Relaxed structures: SrRhGeSi2

One point defect at a time was put into SrRhGeSi2: Ge vacancy; Sr vacancy; Rh vacancy. The perfect cell has 25 atoms. Its lattice was held, and the atoms relaxed.

SrRhGeSi2 (I4mm), relaxed in PBEsol:
{"group": "I4mm", "cell": {"a": 4.258, "c": 10.127}, "sites": [["Ge", "2a", 0, 0, 0.5917], ["Rh", "2a", 0, 0, 0.3471], ["Si", "4b", 0, 0.5, 0.2457], ["Sr", "2a", 0, 0, 0.0013]]}

SrRhGeSi2 (I4mm), relaxed in r2SCAN+rVV10:
{"group": "I4mm", "cell": {"a": 4.269, "c": 10.188}, "sites": [["Ge", "2a", 0, 0, 0.5926], ["Rh", "2a", 0, 0, 0.3468], ["Si", "4b", 0, 0.5, 0.2456], ["Sr", "2a", 0, 0, 0.001]]}

A neutral Ge vacancy in SrRhGeSi2 (I4mm), 25-atom cell, relaxed in r2SCAN:
{"group": "I4", "cell": {"a": 9.574, "c": 10.223}, "sites": [["Ge", "8c", 0.0953, 0.2988, 0.0899], ["Rh", "2a", 0, 0, 0.3316], ["Rh", "8c", 0.0983, 0.2969, 0.8453], ["Si", "4b", 0, 0.5, 0.2471], ["Si", "8c", 0.108, 0.8019, 0.2453], ["Si", "8c", 0.1143, 0.771, 0.7514], ["Sr", "2a", 0, 0, 0.9888], ["Sr", "8c", 0.0939, 0.2907, 0.506]]}

A neutral Ge vacancy in SrRhGeSi2 (I4mm), 25-atom cell, relaxed in PBEsol:
{"group": "I4", "cell": {"a": 9.521, "c": 10.127}, "sites": [["Ge", "8c", 0.0961, 0.2987, 0.0896], ["Rh", "2a", 0, 0, 0.3362], ["Rh", "8c", 0.0987, 0.2971, 0.8462], ["Si", "4b", 0, 0.5, 0.2465], ["Si", "8c", 0.1047, 0.8011, 0.2452], ["Si", "8c", 0.1113, 0.7769, 0.7502], ["Sr", "2a", 0, 0, 0.9924], ["Sr", "8c", 0.095, 0.2923, 0.5049]]}

A neutral Ge vacancy in SrRhGeSi2 (I4mm), 25-atom cell, relaxed in r2SCAN+rVV10:
{"group": "I4", "cell": {"a": 9.545, "c": 10.188}, "sites": [["Ge", "8c", 0.0953, 0.2989, 0.0899], ["Rh", "2a", 0, 0, 0.3333], ["Rh", "8c", 0.0983, 0.2969, 0.8457], ["Si", "4b", 0, 0.5, 0.247], ["Si", "8c", 0.1074, 0.8018, 0.2454], ["Si", "8c", 0.1134, 0.7728, 0.7507], ["Sr", "2a", 0, 0, 0.9897], ["Sr", "8c", 0.0941, 0.2909, 0.5056]]}

A neutral Sr vacancy in SrRhGeSi2 (I4mm), 25-atom cell, relaxed in r2SCAN:
{"group": "I4", "cell": {"a": 9.574, "c": 10.223}, "sites": [["Ge", "2a", 0, 0, 0.6024], ["Ge", "8c", 0.092, 0.2844, 0.0865], ["Rh", "2a", 0, 0, 0.3524], ["Rh", "8c", 0.1023, 0.3044, 0.8455], ["Si", "4b", 0, 0.5, 0.2397], ["Si", "8c", 0.0956, 0.8078, 0.7573], ["Si", "8c", 0.0986, 0.8065, 0.2393], ["Sr", "8c", 0.0979, 0.2991, 0.502]]}

A neutral Sr vacancy in SrRhGeSi2 (I4mm), 25-atom cell, relaxed in PBEsol:
{"group": "I4", "cell": {"a": 9.521, "c": 10.127}, "sites": [["Ge", "2a", 0, 0, 0.5993], ["Ge", "8c", 0.0952, 0.2868, 0.0879], ["Rh", "2a", 0, 0, 0.3529], ["Rh", "8c", 0.1019, 0.3034, 0.8463], ["Si", "4b", 0, 0.5, 0.241], ["Si", "8c", 0.0988, 0.8017, 0.7525], ["Si", "8c", 0.0988, 0.8046, 0.2418], ["Sr", "8c", 0.098, 0.3, 0.5021]]}

A neutral Sr vacancy in SrRhGeSi2 (I4mm), 25-atom cell, relaxed in r2SCAN+rVV10:
{"group": "I4", "cell": {"a": 9.545, "c": 10.188}, "sites": [["Ge", "2a", 0, 0, 0.6023], ["Ge", "8c", 0.0923, 0.2843, 0.0863], ["Rh", "2a", 0, 0, 0.3534], ["Rh", "8c", 0.1024, 0.3046, 0.8457], ["Si", "4b", 0, 0.5, 0.2393], ["Si", "8c", 0.096, 0.807, 0.757], ["Si", "8c", 0.0986, 0.8066, 0.2395], ["Sr", "8c", 0.0977, 0.2992, 0.502]]}

A neutral Rh vacancy in SrRhGeSi2 (I4mm), 25-atom cell, relaxed in r2SCAN:
{"group": "I4", "cell": {"a": 9.574, "c": 10.223}, "sites": [["Ge", "2a", 0, 0, 0.0194], ["Ge", "8c", 0.0949, 0.2986, 0.4903], ["Rh", "8c", 0.1035, 0.3047, 0.2464], ["Si", "4b", 0, 0.5, 0.142], ["Si", "8c", 0.1004, 0.8041, 0.6416], ["Si", "8c", 0.1013, 0.7946, 0.1511], ["Sr", "2a", 0, 0, 0.3905], ["Sr", "8c", 0.098, 0.2931, 0.8998]]}

A neutral Rh vacancy in SrRhGeSi2 (I4mm), 25-atom cell, relaxed in PBEsol:
{"group": "I4", "cell": {"a": 9.521, "c": 10.127}, "sites": [["Ge", "2a", 0, 0, 0.0126], ["Ge", "8c", 0.0967, 0.2978, 0.4887], ["Rh", "8c", 0.1063, 0.3051, 0.2456], ["Si", "4b", 0, 0.5, 0.1422], ["Si", "8c", 0.0947, 0.8115, 0.6458], ["Si", "8c", 0.1002, 0.7936, 0.15], ["Sr", "2a", 0, 0, 0.388], ["Sr", "8c", 0.0993, 0.2959, 0.9013]]}

A neutral Rh vacancy in SrRhGeSi2 (I4mm), 25-atom cell, relaxed in r2SCAN+rVV10:
{"group": "I4", "cell": {"a": 9.545, "c": 10.188}, "sites": [["Ge", "2a", 0, 0, 0.018], ["Ge", "8c", 0.0954, 0.2982, 0.4897], ["Rh", "8c", 0.1047, 0.3051, 0.2462], ["Si", "4b", 0, 0.5, 0.1419], ["Si", "8c", 0.0979, 0.8074, 0.643], ["Si", "8c", 0.101, 0.7938, 0.1508], ["Sr", "2a", 0, 0, 0.3888], ["Sr", "8c", 0.0985, 0.2939, 0.9004]]}
